Relaxed structures: NbOCl3

In NbOCl3 at 1.5 GPa, every Nb atom was replaced by V, Sb or Ta. Each began in the structure of NbOCl3, and the atoms and the lattice relaxed at 1.5 GPa within its symmetry.

NbOCl3 (P42/mnm), at 1.5 GPa, relaxed in r2SCAN+rVV10 (VASP):
{"group": "P4_2/mnm", "cell": {"a": 10.544, "c": 3.778}, "sites": [["Cl", "4g", 0.1107, 0.8893, 0], ["Cl", "8i", 0.1112, 0.345, 0], ["Nb", "4f", 0.1305, 0.1305, 0], ["O", "4g", 0.1143, 0.1143, 0.5]]}

VOCl3 (P42/mnm), at 1.5 GPa, relaxed in r2SCAN+D3(BJ) (VASP):
{"group": "P4_2/mnm", "cell": {"a": 10.333, "c": 3.546}, "sites": [["Cl", "4g", 0.107, 0.893, 0], ["Cl", "8i", 0.108, 0.336, 0], ["O", "4g", 0.1185, 0.1185, 0.5], ["V", "4f", 0.1284, 0.1284, 0]]}

VOCl3 (P42/mnm), at 1.5 GPa, relaxed in rev-vdW-DF2 (VASP):
{"group": "P4_2/mnm", "cell": {"a": 10.308, "c": 3.562}, "sites": [["Cl", "4g", 0.1077, 0.8923, 0], ["Cl", "8i", 0.1088, 0.3383, 0], ["O", "4g", 0.1193, 0.1193, 0.5], ["V", "4f", 0.129, 0.129, 0]]}

VOCl3 (P42/mnm), at 1.5 GPa, relaxed in r2SCAN+rVV10 (VASP):
{"group": "P4_2/mnm", "cell": {"a": 10.298, "c": 3.545}, "sites": [["Cl", "4g", 0.1074, 0.8926, 0], ["Cl", "8i", 0.1089, 0.3375, 0], ["O", "4g", 0.1189, 0.1189, 0.5], ["V", "4f", 0.1291, 0.1291, 0]]}

SbOCl3 (P42/mnm), at 1.5 GPa, relaxed in r2SCAN+D3(BJ) (VASP):
{"group": "P4_2/mnm", "cell": {"a": 10.597, "c": 3.776}, "sites": [["Cl", "4g", 0.1113, 0.8887, 0], ["Cl", "8i", 0.112, 0.3451, 0], ["O", "4g", 0.1053, 0.1053, 0.5], ["Sb", "4f", 0.1279, 0.1279, 0]]}

SbOCl3 (P42/mnm), at 1.5 GPa, relaxed in rev-vdW-DF2 (VASP):
{"group": "P4_2/mnm", "cell": {"a": 10.599, "c": 3.806}, "sites": [["Cl", "4g", 0.1129, 0.8871, 0], ["Cl", "8i", 0.114, 0.3496, 0], ["O", "4g", 0.1027, 0.1027, 0.5], ["Sb", "4f", 0.1296, 0.1296, 0]]}

SbOCl3 (P42/mnm), at 1.5 GPa, relaxed in r2SCAN+rVV10 (VASP):
{"group": "P4_2/mnm", "cell": {"a": 10.571, "c": 3.775}, "sites": [["Cl", "4g", 0.1117, 0.8883, 0], ["Cl", "8i", 0.1124, 0.3463, 0], ["O", "4g", 0.1053, 0.1053, 0.5], ["Sb", "4f", 0.1282, 0.1282, 0]]}

TaOCl3 (P42/mnm), at 1.5 GPa, relaxed in r2SCAN+D3(BJ) (VASP):
{"group": "P4_2/mnm", "cell": {"a": 10.581, "c": 3.794}, "sites": [["Cl", "4g", 0.1098, 0.8902, 0], ["Cl", "8i", 0.1112, 0.3431, 0], ["O", "4g", 0.1142, 0.1142, 0.5], ["Ta", "4f", 0.1296, 0.1296, 0]]}

TaOCl3 (P42/mnm), at 1.5 GPa, relaxed in rev-vdW-DF2 (VASP):
{"group": "P4_2/mnm", "cell": {"a": 10.549, "c": 3.815}, "sites": [["Cl", "4g", 0.1106, 0.8894, 0], ["Cl", "8i", 0.1117, 0.3451, 0], ["O", "4g", 0.1147, 0.1147, 0.5], ["Ta", "4f", 0.1299, 0.1299, 0]]}

TaOCl3 (P42/mnm), at 1.5 GPa, relaxed in r2SCAN+rVV10 (VASP):
{"group": "P4_2/mnm", "cell": {"a": 10.543, "c": 3.793}, "sites": [["Cl", "4g", 0.1104, 0.8896, 0], ["Cl", "8i", 0.1116, 0.3443, 0], ["O", "4g", 0.1142, 0.1142, 0.5], ["Ta", "4f", 0.1299, 0.1299, 0]]}
